Relaxed structures: ZnGePAs

A uniaxial stress strained ZnGePAs along [010]. Positive strain is tensile. Indices refer to the conventional cell of the ordered crystal (I212121). On the tetragonal axes of the simpler crystal in which P and As aren't told apart, [010] is of the type <100>. The atoms and the rest of the lattice relaxed, so that the only stress is the imposed one.

ZnGePAs (I212121), -2% uniaxial strain along [010], relaxed in PBE (VASP):
{"group": "I2_12_12_1", "cell": {"a": 5.531, "b": 5.631, "c": 11.192}, "sites": [["As", "4b", 0.25, 0.4958, 0.5], ["Ge", "4c", 0, 0.25, 0.8719], ["P", "4a", 0.2436, 0, 0.75], ["Zn", "4c", 0, 0.25, 0.3664]]}

ZnGePAs (I212121), -1% uniaxial strain along [010], relaxed in PBE (VASP):
{"group": "I2_12_12_1", "cell": {"a": 5.587, "b": 5.613, "c": 11.156}, "sites": [["As", "4b", 0.25, 0.4954, 0.5], ["Ge", "4c", 0, 0.25, 0.872], ["P", "4a", 0.2428, 0, 0.75], ["Zn", "4c", 0, 0.25, 0.3661]]}

ZnGePAs (I212121), +1% uniaxial strain along [010], relaxed in PBE (VASP):
{"group": "I2_12_12_1", "cell": {"a": 5.579, "b": 5.7, "c": 11.087}, "sites": [["As", "4a", 0.2446, 0.5, 0.25], ["Ge", "4c", 0, 0.25, 0.8776], ["P", "4b", 0.25, 0.0089, 0], ["Zn", "4c", 0, 0.25, 0.3844]]}

ZnGePAs (I212121), +2% uniaxial strain along [010], relaxed in PBE (VASP):
{"group": "I2_12_12_1", "cell": {"a": 5.563, "b": 5.756, "c": 11.055}, "sites": [["As", "4a", 0.2443, 0.5, 0.25], ["Ge", "4c", 0, 0.25, 0.8775], ["P", "4b", 0.25, 0.0097, 0], ["Zn", "4c", 0, 0.25, 0.3846]]}

ZnGePAs (I212121), +2% uniaxial strain along [010], other dimensions held, relaxed in PBE (VASP):
{"group": "I2_12_12_1", "cell": {"a": 5.595, "b": 5.756, "c": 11.121}, "sites": [["As", "4a", 0.2449, 0.5, 0.25], ["Ge", "4c", 0, 0.25, 0.8776], ["P", "4b", 0.25, 0.0095, 0], ["Zn", "4c", 0, 0.25, 0.3843]]}
